Relaxed structures: ZnTe

In ZnTe, every Zn atom was replaced by Cd or Hg. Each began in the structure of ZnTe, and the atoms and the lattice relaxed within its symmetry.

HgTe (F-43m), relaxed in PBE (GPAW):
{"group": "F-43m", "cell": {"a": 6.647}, "sites": [["Hg", "4b", 0, 0, 0.5], ["Te", "4c", 0.25, 0.25, 0.25]]}
